Relaxed structures: HgTe

The crystal structure of HgTe was changed from P63/mmc to zinc blende or wurtzite. The composition was held, and the atoms and the lattice relaxed within each structure's symmetry.

HgTe (P63/mmc), unstable to distortion according to a learned potential, relaxed in PBEsol (GPAW):
{"group": "P6_3/mmc", "cell": {"a": 4.854, "c": 6.577}, "sites": [["Hg", "2d", "1/3", "2/3", 0.75], ["Te", "2c", "1/3", "2/3", 0.25]]}

HgTe (P63/mmc), unstable to distortion according to a learned potential, relaxed in AM05 (VASP) (doubtful: it relaxed to a cell whose proportions differ from the given one's by over 8%):
{"group": "P6_3/mmc", "cell": {"a": 4.8, "c": 7.107}, "sites": [["Hg", "2d", "1/3", "2/3", 0.75], ["Te", "2c", "1/3", "2/3", 0.25]]}

HgTe (P63/mmc), unstable to distortion according to a learned potential, relaxed in optPBE-vdW (VASP):
{"group": "P6_3/mmc", "cell": {"a": 4.927, "c": 7.164}, "sites": [["Hg", "2d", "1/3", "2/3", 0.75], ["Te", "2c", "1/3", "2/3", 0.25]]}

HgTe (P63/mmc), unstable to distortion according to a learned potential, relaxed in WC (SIESTA):
{"group": "P6_3/mmc", "cell": {"a": 4.921, "c": 6.372}, "sites": [["Hg", "2d", "1/3", "2/3", 0.75], ["Te", "2c", "1/3", "2/3", 0.25]]}

HgTe (F-43m), relaxed in PBEsol (GPAW):
{"group": "F-43m", "cell": {"a": 6.51}, "sites": [["Hg", "4a", 0, 0, 0], ["Te", "4d", 0.25, 0.25, 0.75]]}

HgTe (F-43m), relaxed in AM05 (VASP):
{"group": "F-43m", "cell": {"a": 6.545}, "sites": [["Hg", "4a", 0, 0, 0], ["Te", "4d", 0.25, 0.25, 0.75]]}

HgTe (F-43m), relaxed in optPBE-vdW (VASP):
{"group": "F-43m", "cell": {"a": 6.69}, "sites": [["Hg", "4a", 0, 0, 0], ["Te", "4d", 0.25, 0.25, 0.75]]}

HgTe (P63mc), relaxed in AM05 (VASP):
{"group": "P6_3mc", "cell": {"a": 4.623, "c": 7.584}, "sites": [["Hg", "2b", "1/3", "2/3", 0.9999], ["Te", "2b", "1/3", "2/3", 0.3745]]}

HgTe (P63mc), relaxed in optPBE-vdW (VASP):
{"group": "P6_3mc", "cell": {"a": 4.721, "c": 7.772}, "sites": [["Hg", "2b", "1/3", "2/3", 0.0004], ["Te", "2b", "1/3", "2/3", 0.374]]}
